Relaxed structures: TaNb6N7

In TaNb6N7, every N atom was replaced by C or P. Each began in the structure of TaNb6N7, and the atoms and the lattice relaxed within its symmetry.

TaNb6C7 (R-3m), held on the lattice of TaNb6N7, relaxed in PBE:
{"group": "R-3m", "cell": {"a": 3.128, "c": 53.572}, "sites": [["C", "3a", 0, 0, 0], ["C", "6c", 0, 0, 0.1431], ["C", "6c", 0, 0, 0.2857], ["C", "6c", 0, 0, 0.4286], ["Nb", "6c", 0, 0, 0.0715], ["Nb", "6c", 0, 0, 0.2144], ["Nb", "6c", 0, 0, 0.3571], ["Ta", "3b", 0, 0, 0.5]]}
